Orthorhombic PbGe5Si2 from first principles

This crystal was modelled from SnGe5Si2 (Pmm2; itself made from Ge by substitution) by replacing Sn by Pb.

Our DFT code relaxed the cell in r2SCAN, with our DFT code's soft PAW datasets, plane waves to 500 eV, Gaussian smearing of 0.1 eV. A copy was also relaxed with PBEsol (our DFT code), the machine-learned potential PET-OMat-S and the hybrid HSE06 (our DFT code).

Computing times, on virtual CPUs of a shared Intel Xeon server
Method | k-points | One run
r2SCAN (our DFT code) | 9×5×6 | 4.9 min on 2 CPUs
PBEsol (our DFT code) | 9×5×6 | 5 min on 2 CPUs
SCAN (VASP) | 9×5×6 | not given
r2SCAN-L (VASP) | 9×5×6 | not given
HSE06 (our DFT code) | 7×4×5 | 2.2 min on 4 CPUs
HISS (our DFT code) | 7×4×5 | 2.2 min on 4 CPUs
PET-OMat-S | n/a | under 1 s on 1 CPU
One run is the wall time to compute the 8-atom cell from scratch, at fixed geometry with those k-points, plus any analysis of its bands, orbitals and charges, which differs between methods.

The density of states is a broadened average over interpolated bands, and can be 20% or more from the value at the Fermi level itself.

data_PbGe5Si2
_symmetry_space_group_name_H-M 'Pmm2'
_symmetry_Int_Tables_number 25
_cell_length_a 4.074
_cell_length_b 8.142
_cell_length_c 5.781
_cell_angle_alpha 90
_cell_angle_beta 90
_cell_angle_gamma 90
loop_
_atom_site_label
_atom_site_fract_x
_atom_site_fract_y
_atom_site_fract_z
Si1 0 0 0.9957
Si2 0.5 0.5 0.2906
Ge1 0.5 0 0.2304
Ge2 0.5 0.2417 0.4976
Ge3 0 0.2303 0.7403
Pb1 0 0.5 0.0076

Property | r2SCAN | PBEsol | PET-OMat-S | HSE06
Formation energy (eV/atom) | 0.118 | 0.127 | 0.127 | 0.129
Volume per atom (Å³) | 23.97 | 23.90 | 24.95 | 23.97
Bulk modulus (GPa) | n/a | 64 | 55 | 69
Density of states at E_F (states/eV per atom) | 0.02 | 0.04 | n/a | n/a
Shear modulus (GPa) | n/a | 41 | 37 | 50
Debye temperature from elasticity (K) | n/a | 316 | 300 | 347
Highest phonon at Γ (cm⁻¹) | 396 | 387 | 370 | 402

It has no band gap in r2SCAN.

At 0 K, r2SCAN finds no imaginary vibration at the zone centre. In r2SCAN it is unstable against its elements.